Sr6Co2Rh3O15 (R32)

The starting structure is that of Sr6Rh5O15 (R32), with the Rh on one of its sites replaced by Co.

Method
VASP relaxed the atoms and the lattice in PBE+U, with PBE PAW potentials (O, Co, Sr_sv, Rh_pv), a 520 eV cutoff, Gaussian smearing of 0.05 eV, U = 3.32 eV on Co d and 3×3×3 k-points along the computed cell's own vectors. r2SCAN was run once at that geometry, with no U, from the same starting spins. The spins are collinear and spin–orbit coupling is left out, so no moment has an orbital part. An atom's moment is the part within a sphere round it, so the atoms' moments needn't add up to the cell's. In a test, a search of spin orders like the one below ended with antiparallel spins for three in four known antiferromagnets, and with parallel ones for seven in eight ferromagnets.

Computing times, on virtual CPUs of a shared server
Method | k-points | Work | Runs | Total CPU time
PBE+U (VASP) | 3×3×3 | 1 cell of 26 atoms, relaxed | 16 | 6.8 h
r2SCAN (VASP) | 3×3×3 | 1 cell of 26 atoms, fixed geometry | 1 | 30 min
A total includes any relaxation, mostly from another method's geometry, and further runs for band edges, spin states, other properties or references, whose cells and meshes can differ.

In a metal, r2SCAN tends to overstate moments. The PBE+U formation energy is against the pure elements, each relaxed by the same method but with no U on Co. It includes the fitted corrections of Wang et al. (2021) that the Materials Project uses: −0.687 eV for each O and −1.638 eV for each Co. In a test on known compounds, such values lay typically 0.05 eV per atom from measured enthalpies, and over 0.18 in one case of ten. It doesn't show whether the crystal is stable against other compounds.

Structure
The crystal is trigonal, R32 (No. 155, hexagonal axes), with a = 9.657 Å, c = 13.064 Å. These and the sites are of the conventional cell, and the computed one has 26 atoms.

Element | Site | Position | Spin moment in PBE+U (μB) | Spin moment in r2SCAN (μB)
O | 18f | 0.1651, 0.1284, 0.3922 | 0.10 | 0.10
O | 9d | 0, 0.8351, 0 | 0.05 | 0.04
O | 18f | 0.0145, 0.1646, 0.1998 | 0.02 | 0.02
Co | 6c | 0, 0, 0.2969 | 0.09 | 0.18
Sr | 9d | 0, 0.3236, 0 | 0.00 | 0.00
Sr | 9e | 0, 0.6432, 1/2 | 0.00 | 0.00
Rh | 6c | 0, 0, 0.0989 | 0.45 | 0.41
Rh | 3b | 0, 0, 1/2 | 0.80 | 0.80

Results
Net spin moment of the 26-atom cell: PBE+U gives 3.00 μB, r2SCAN gives 3.00 μB
Formation energy: PBE+U gives −2.205 eV/atom
Volume: PBE+U gives 13.53 Å³ per atom

In PBE+U the state given has parallel spins, and no gap or one of under 0.1 eV. Its spins started with sizes of 0.6 μB on Co and 1 μB on Rh. The crystal was first relaxed from a start with parallel spins, and two other patterns of signs were then tried at that geometry. The first state is the one given. The nearest other had antiparallel spins that don't cancel, with a net moment of 0.89 μB for this cell, and lay 10 meV per atom of Rh above it. So small a difference leaves the true order open. The same was done from high starting moments on Co, which ended 36 meV per atom higher, with up to 2.9 μB on Co. The relaxation kept the symmetry of the atoms and their starting spins. Any distortions of under 0.02 Å were then averaged out.